Computed properties of GeZrCSn (Pmm2)

This crystal was built from GeSiCSn (Pmm2; itself made from SiC by substitution) by replacing Si by Zr.

Structure relaxed by PBEsol in the program GPAW. Relaxed separately: PBE (VASP).

Computing times, on virtual CPUs of a shared server
Method | k-points | One run
PBEsol (GPAW) | 11×9×6 | 2.1 min on 2 CPUs
PBE (VASP) | 11×9×6 | not given
rSCAN (VASP) | 11×9×6 | not given
One run is the wall time to compute the 4-atom cell from scratch, at fixed geometry with those k-points, plus any analysis of its bands, orbitals and charges, which differs between methods.

The cell's proportions changed by 42% as it relaxed. The density of states is a broadened average over interpolated bands, and can be 20% or more from the value at the Fermi level itself. The formation energy's elemental references include diamond-cubic C. The Fermi velocity is from interpolated bands, which at times puts it 10 to 20% too low.

The crystal is orthorhombic, Pmm2 (No. 25), with a = 3.388 Å, b = 3.591 Å, c = 6.743 Å. Its sites are C 1a (0, 0, 0.996); Zr 1b (0, 1/2, 0.823); Ge 1d (1/2, 1/2, 0.492); Sn 1c (1/2, 0, 0.190).

Method | Formation energy (eV/atom) | Volume per atom (Å³) | Density of states at E_F (states/eV per atom) | Mean Fermi velocity (10⁵ m/s)
PBEsol | 0.309 | 20.51 | 0.46 | 4.6
PBE | 0.297 | 21.55 | 0.51 | 4.3

It has no band gap in PBEsol. The machine-learned potential PET-MAD-S 1.6 has no result, as it relaxes the crystal to another structure.

In PBEsol it is unstable against its elements.